Relaxed structures: PrFe2GaSb

In PrFe2GaSb, every Sb atom was replaced by P, Sn or Bi. Each began in the structure of PrFe2GaSb, and the atoms and the lattice relaxed within its symmetry.

PrFe2GaBi (I4mm), held on the lattice of PrFe2GaSb, relaxed in LDA (VASP) (doubtful):
{"group": "I4mm", "cell": {"a": 4.148, "c": 10.24}, "sites": [["Bi", "2a", 0, 0, 0.6295], ["Fe", "4b", 0, 0.5, 0.2638], ["Ga", "2a", 0, 0, 0.36], ["Pr", "2a", 0, 0, 0.9829]]}
